Crystal record: In5AlSb5As (P3m1)

This crystal was built from In5AlP5As (P3m1; itself made from InP by substitution) by replacing P by Sb.

How was it computed?
The geometry is from r2SCAN (our DFT code, 500 eV cutoff) under symmetry constraints. Single-point runs followed with the hybrid r2SCANh (VASP).

Computing times, on virtual CPUs of a shared AMD EPYC server
Method | k-points | One run
r2SCAN (our DFT code) | 7×7×1 | 84 s on 1 CPU
rSCAN (GPAW) | 7×7×1 | not given
r2SCANh (VASP) | 4×4×1 | not given
HSE06 (VASP) | 8×8×1 | not given
One run is the wall time to compute the 12-atom cell from scratch, at fixed geometry with those k-points, plus any analysis of its bands, orbitals and charges, which differs between methods. HSE06 (VASP) takes its exact exchange from every second k-point along each axis.

Spin-orbit coupling is left out of the properties listed below, though the crystal holds Sb. For the thermal conductivity, force constants were fitted to randomly displaced supercells, with k-meshes of their own, for the phonons' Boltzmann equation with three-phonon, four-phonon and isotope scattering. The crystal is perfect, ordered and at its 0 K volume, and conduction and scattering by electrons are left out. With r2SCAN or PBEsol, half of about 90 measured crystals came within a fifth and nine in ten within a factor of 2, not counting the softest and most anharmonic, for which no value is given. Where a gap was too narrow for Born charges, long-range dipole forces are left out, which in tests changed a value by up to about 10%. A random alloy can conduct several times less than an ordered one, and tens of times less if its masses differ widely. A learned potential lacks long-range dipole forces, and is typically 10 to 25% from DFT. r2SCANh is a global hybrid on r2SCAN.

Where are the atoms?
The crystal is trigonal (P3m1). Its primitive cell in extended XYZ format, in Å:
12
Lattice="4.5405 0 0 -2.2703 3.9322 0 0 0 22.2438" pbc="T T T"
Al 0 0 11.15
Sb 0 0 2.667
Sb 0 2.621 6.498
Sb 2.27 1.311 10.345
Sb 0 0 13.819
Sb 0 2.621 17.648
As 2.27 1.311 21.3
In 0 0 22.066
In 0 2.621 3.668
In 2.27 1.311 7.503
In 0 2.621 14.827
In 2.27 1.311 18.653

What does the calculation predict?
Method | Band gap (eV) | Formation energy (eV/atom) | Volume per atom (Å³) | Mean lattice thermal conductivity at 300 K (W/(m K))
r2SCAN | 0.00 | −0.253 | 33.10 | 11.2
r2SCANh | 0.24 | n/a | n/a | n/a

It has no band gap in r2SCAN. PBEsol in our DFT code disagrees on the formation energy, giving −0.085 eV/atom. The machine-learned potential PET-OMAD-S disagrees on the formation energy, giving −0.087 eV/atom.

What is known of its stability?
At 0 K, r2SCAN finds no imaginary vibration at the zone centre.